Trigonal Pt5Zn3 from first principles

Pt5Zn3 was modelled from Pt5Pd3 (R-3m) by replacing Pd by Zn.

Structure relaxed by r2SCAN in our DFT code. Relaxed separately: PBEsol (our DFT code) and the machine-learned potential PET-MAD-S 1.6.

Computing times, on virtual CPUs of a shared AMD EPYC server
Method | k-points | One run
r2SCAN (our DFT code) | 9×9×9 | 48 s on 1 CPU
PBEsol (our DFT code) | 9×9×9 | 36 s on 1 CPU
MS0 (VASP) | 9×9×9 | not given
r2SCAN+D3(BJ) (our DFT code) | 9×9×9 | 74 s on 1 CPU
HSE06 (our DFT code) | 7×7×7 | 44 s on 8 CPUs
PET-MAD-S 1.6 | n/a | under 1 s on 1 CPU
One run is the wall time to compute the 8-atom cell from scratch, at fixed geometry with those k-points, plus any analysis of its bands, orbitals and charges, which differs between methods.

The resistivity is only the part that phonons cause in a perfect, ordered crystal, by the Boltzmann equation with harmonic phonons and no thermal expansion. In tests, half of 74 compounds measured 1.1 to 2 times r2SCAN's value, or 1.2 to 2.1 times PBEsol's, in part from their defects. A quarter measured more, carbides often several times as much, and a few about a third less than was computed. Spin-orbit coupling is left out, and can matter with Pt: in tests with Ta, W, Re, Ir and Pt, leaving it out put the resistivity 4 to 36% low. The mean over directions is the inverse of the mean conductivity, and is near a polycrystal's value.

The crystal is trigonal (R-3m). Its primitive cell in extended XYZ format, in Å:
8
Lattice="2.7614 1.5943 4.4252 -2.7614 1.5943 4.4252 0 -3.1886 4.4252" pbc="T T T"
Zn 0 -1.594 2.213
Zn 1.381 0.797 2.213
Zn -1.381 0.797 2.213
Pt 0 0 0
Pt 0 0 6.638
Pt 0 1.594 4.425
Pt -1.381 -0.797 4.425
Pt 1.381 -0.797 4.425

Property | r2SCAN | PBEsol | PET-MAD-S 1.6
Formation energy (eV/atom) | −0.431 | −0.393 | −0.442
Volume per atom (Å³) | 14.61 | 14.39 | 14.69
Resistivity from phonons at 300 K (mean over directions), in μΩ cm | 11.24 | 10.41 | n/a
Bulk modulus (GPa) | n/a | 225 | 188

It has no band gap in r2SCAN, and the states at the Fermi level are mainly Pt d. It has none in HSE06 either.

At 0 K, r2SCAN finds no imaginary vibration in a supercell of 64 atoms.